Sn3Ge2Pb9 (R3m)

Sn3Ge2Pb9 was modelled from Sn3Ge2Si9 (R3m; itself made from Si by substitution) by replacing Si by Pb.

Method
We optimised the atoms and lattice with plane-wave PBE in VASP, keeping the symmetry. For comparison we relaxed it with the machine-learned potential PET-OMat-S.

Computing times, on virtual CPUs of a shared server
Method | k-points | One run
PBE (VASP) | 7×7×7 | 5 min on 16 CPUs
r2SCAN (VASP) | 7×7×7 | 38 min on 6 CPUs
PET-OMat-S | n/a | under 1 s on 1 CPU
One run is the wall time to compute the 14-atom cell from scratch, at fixed geometry with those k-points, plus any analysis of its bands, orbitals and charges, which differs between methods.

An atom moved by 1.0 Å as the cell relaxed, so its bonds may not be those that it was built with. A machine-learned potential finds that this structure, once disturbed, distorts and gains at least 101 meV per atom. The density of states is a broadened average over interpolated bands, and can be 20% or more from the value at the Fermi level itself.

Properties
Property | PBE | PET-OMat-S
Formation energy (eV/atom) | 0.218 | 0.234
Volume per atom (Å³) | 39.32 | 39.07
Density of states within 0.4 eV of E_F (states/eV per atom) | 0.30 | n/a

It has no band gap in PBE.

Stability
At 0 K, PET-OMat-S finds a vibration that is very soft or unstable. In PBE it is unstable against its elements.

Structure
The crystal is trigonal, R3m (No. 160, hexagonal axes), with a = 4.783 Å, c = 83.350 Å. Its sites are Pb 3a (0, 0, 0.9627), 3a (0, 0, 0.6442), 3a (0, 0, 0.2484), 3a (0, 0, 0.8259), 3a (0, 0, 0.1081), 3a (0, 0, 0.7892), 3a (0, 0, 0.3909), 3a (0, 0, 0.0718), 3a (0, 0, 0.3540); Ge 3a (0, 0, 0.5024), 3a (0, 0, 0.6775); Sn 3a (0, 0, 0.9274), 3a (0, 0, 0.5349), 3a (0, 0, 0.2127).